Magnetic moments of TbV6In4Ge2 (P6/mmm)

The starting structure is that of TmMn6Sn4Ge2 (P6/mmm), with Tm replaced by Tb, Mn replaced by V, and Sn replaced by In.

VASP relaxed the atoms and the lattice in PBE, with PBE PAW potentials (V_pv, Ge_d, In_d, Tb_3), a 520 eV cutoff, Gaussian smearing of 0.1 eV and 6×6×3 k-points along the computed cell's own vectors. The spins are collinear and spin–orbit coupling is left out, so no moment has an orbital part. An atom's moment is the part within a sphere round it, so the atoms' moments needn't add up to the cell's.

Computing times, on virtual CPUs of a shared server
Method | k-points | Work | Runs | Total CPU time
PBE (VASP) | 6×6×3 | 1 cell of 13 atoms, relaxed | 5 | 5.5 h
A total includes any relaxation, mostly from another method's geometry, and further runs for band edges, spin states, other properties or references, whose cells and meshes can differ.

The 4f electrons of Tb are frozen in the core, as in Tb³⁺, so no computed moment includes theirs. By Hund's rules the free ion has 9 μB, from spin and orbit together, and a crystal's field can lower that. The PBE formation energy is against the pure elements, each relaxed by the same method, and has no fitted corrections. In a test on known compounds, such values lay typically 0.05 eV per atom from measured enthalpies, and over 0.18 in one case of ten. It doesn't show whether the crystal is stable against other compounds.

Net spin moment of the 13-atom cell, without the 4f electrons of Tb: PBE gives 0.00 μB
Formation energy: PBE gives −0.147 eV/atom
Volume: PBE gives 17.82 Å³ per atom

In PBE the state given has no atom with a moment of 0.1 μB or more, and no gap or one of under 0.1 eV. Its spins started with sizes of 2.5 μB on V. The crystal was first relaxed from a start with parallel spins, and two other patterns of signs were then tried at that geometry. Both ended with much the same moments as the first. An order that wasn't tried may lie lower. The relaxation kept the symmetry of the atoms and their starting spins. Any distortions of under 0.02 Å were then averaged out.

The crystal is hexagonal (P6/mmm). Its 13-atom cell in POSCAR format:
TbV6In4Ge2
1.0
5.3729 0 0
-2.6864 4.653 0
0 0 9.2661
V Ge In Tb
6 2 4 1
Direct
0.5 0 0.229
0.5 0 0.771
0 0.5 0.229
0 0.5 0.771
0.5 0.5 0.229
0.5 0.5 0.771
0.3333 0.6667 0
0.6667 0.3333 0
0.3333 0.6667 0.5
0.6667 0.3333 0.5
0 0 0.3232
0 0 0.6768
0 0 0

Spin moments in μB, without the 4f electrons of Tb, in the same order of atoms:
PBE: 0.00 0.00 0.00 0.00 0.00 0.00 0.00 0.00 0.00 0.00 0.00 0.00 0.00